Relaxed structures: Sc6CdB2Sb

A uniaxial stress strained Sc6CdB2Sb along [001]. Positive strain is tensile. Indices refer to the conventional cell of the ordered crystal (P4/mmm). The atoms and the rest of the lattice relaxed, so that the only stress is the imposed one.

Sc6CdB2Sb (P4/mmm), +1.2% uniaxial strain along [001], relaxed in PBEsol (VASP):
{"group": "P4/mmm", "cell": {"a": 4.592, "c": 9.397}, "sites": [["B", "2h", 0.5, 0.5, 0.2452], ["Cd", "1b", 0, 0, 0.5], ["Sb", "1a", 0, 0, 0], ["Sc", "1c", 0.5, 0.5, 0], ["Sc", "1d", 0.5, 0.5, 0.5], ["Sc", "4i", 0, 0.5, 0.2512]]}

Sc6CdB2Sb (P4/mmm), +2.4% uniaxial strain along [001], relaxed in PBEsol (VASP):
{"group": "P4/mmm", "cell": {"a": 4.584, "c": 9.508}, "sites": [["B", "2h", 0.5, 0.5, 0.2446], ["Cd", "1b", 0, 0, 0.5], ["Sb", "1a", 0, 0, 0], ["Sc", "1c", 0.5, 0.5, 0], ["Sc", "1d", 0.5, 0.5, 0.5], ["Sc", "4i", 0, 0.5, 0.251]]}

Sc6CdB2Sb (P4/mmm), +3.6% uniaxial strain along [001], relaxed in PBEsol (VASP):
{"group": "P4/mmm", "cell": {"a": 4.577, "c": 9.62}, "sites": [["B", "2h", 0.5, 0.5, 0.2439], ["Cd", "1b", 0, 0, 0.5], ["Sb", "1a", 0, 0, 0], ["Sc", "1c", 0.5, 0.5, 0], ["Sc", "1d", 0.5, 0.5, 0.5], ["Sc", "4i", 0, 0.5, 0.2509]]}

Sc6CdB2Sb (P4/mmm), +3.6% uniaxial strain along [001], other dimensions held, relaxed in PBEsol (VASP):
{"group": "P4/mmm", "cell": {"a": 4.599, "c": 9.62}, "sites": [["B", "2h", 0.5, 0.5, 0.2442], ["Cd", "1b", 0, 0, 0.5], ["Sb", "1a", 0, 0, 0], ["Sc", "1c", 0.5, 0.5, 0], ["Sc", "1d", 0.5, 0.5, 0.5], ["Sc", "4i", 0, 0.5, 0.2508]]}
